Relaxed structures: Y4PdPtAl2

In Y4PdPtAl2, every Y atom was replaced by Sc, La or Lu. Each began in the structure of Y4PdPtAl2, and the atoms and the lattice relaxed within its symmetry.

Y4PdPtAl2 (Pmm2), relaxed in r2SCAN (VASP):
{"group": "Pmm2", "cell": {"a": 3.888, "b": 4.392, "c": 11.058}, "sites": [["Al", "1b", 0, 0.5, 0.4222], ["Al", "1d", 0.5, 0.5, 0.9231], ["Pd", "1c", 0.5, 0, 0.7838], ["Pt", "1a", 0, 0, 0.2832], ["Y", "1a", 0, 0, 0.0017], ["Y", "1b", 0, 0.5, 0.7086], ["Y", "1c", 0.5, 0, 0.4934], ["Y", "1d", 0.5, 0.5, 0.21]]}

Y4PdPtAl2 (Pmm2), relaxed in PBEsol (VASP):
{"group": "Pmm2", "cell": {"a": 3.813, "b": 4.354, "c": 10.951}, "sites": [["Al", "1b", 0, 0.5, 0.4228], ["Al", "1d", 0.5, 0.5, 0.9229], ["Pd", "1c", 0.5, 0, 0.782], ["Pt", "1a", 0, 0, 0.2816], ["Y", "1a", 0, 0, 0.0039], ["Y", "1b", 0, 0.5, 0.7073], ["Y", "1c", 0.5, 0, 0.4964], ["Y", "1d", 0.5, 0.5, 0.209]]}

Sc4PdPtAl2 (Pmm2), relaxed in PBEsol (VASP):
{"group": "Pmm2", "cell": {"a": 3.326, "b": 4.331, "c": 10.494}, "sites": [["Al", "1b", 0, 0.5, 0.4246], ["Al", "1d", 0.5, 0.5, 0.9248], ["Pd", "1c", 0.5, 0, 0.7792], ["Pt", "1a", 0, 0, 0.2794], ["Sc", "1a", 0, 0, 0.011], ["Sc", "1b", 0, 0.5, 0.7009], ["Sc", "1c", 0.5, 0, 0.5034], ["Sc", "1d", 0.5, 0.5, 0.2026]]}

La4PdPtAl2 (Pmm2), relaxed in PBEsol (VASP):
{"group": "Pmm2", "cell": {"a": 4.246, "b": 4.626, "c": 10.588}, "sites": [["Al", "1c", 0.5, 0, 0.5854], ["Al", "1d", 0.5, 0.5, 0.0848], ["La", "1a", 0, 0, 0.9937], ["La", "1b", 0, 0.5, 0.4964], ["La", "1c", 0.5, 0, 0.2901], ["La", "1d", 0.5, 0.5, 0.7878], ["Pd", "1b", 0, 0.5, 0.2181], ["Pt", "1a", 0, 0, 0.7178]]}

Lu4PdPtAl2 (Pmm2), relaxed in PBEsol (VASP):
{"group": "Pmm2", "cell": {"a": 3.599, "b": 4.368, "c": 10.753}, "sites": [["Al", "1b", 0, 0.5, 0.4237], ["Al", "1d", 0.5, 0.5, 0.9238], ["Lu", "1a", 0, 0, 0.0079], ["Lu", "1b", 0, 0.5, 0.7036], ["Lu", "1c", 0.5, 0, 0.5005], ["Lu", "1d", 0.5, 0.5, 0.2055], ["Pd", "1c", 0.5, 0, 0.7804], ["Pt", "1a", 0, 0, 0.2807]]}

Sc4PdPtAl2 (Pmm2), held on the lattice of Y4PdPtAl2, relaxed in r2SCAN (VASP):
{"group": "Pmm2", "cell": {"a": 3.888, "b": 4.392, "c": 11.059}, "sites": [["Al", "1b", 0, 0.5, 0.4192], ["Al", "1d", 0.5, 0.5, 0.9256], ["Pd", "1c", 0.5, 0, 0.7974], ["Pt", "1a", 0, 0, 0.2834], ["Sc", "1a", 0, 0, 0.003], ["Sc", "1b", 0, 0.5, 0.7147], ["Sc", "1c", 0.5, 0, 0.4708], ["Sc", "1d", 0.5, 0.5, 0.2119]]}

Sc4PdPtAl2 (Pmm2), held on the lattice of Y4PdPtAl2, relaxed in PBEsol (VASP):
{"group": "Pmm2", "cell": {"a": 3.813, "b": 4.354, "c": 10.951}, "sites": [["Al", "1b", 0, 0.5, 0.4211], ["Al", "1d", 0.5, 0.5, 0.9255], ["Pd", "1c", 0.5, 0, 0.7931], ["Pt", "1a", 0, 0, 0.2827], ["Sc", "1a", 0, 0, 0.0052], ["Sc", "1b", 0, 0.5, 0.7114], ["Sc", "1c", 0.5, 0, 0.4757], ["Sc", "1d", 0.5, 0.5, 0.2111]]}
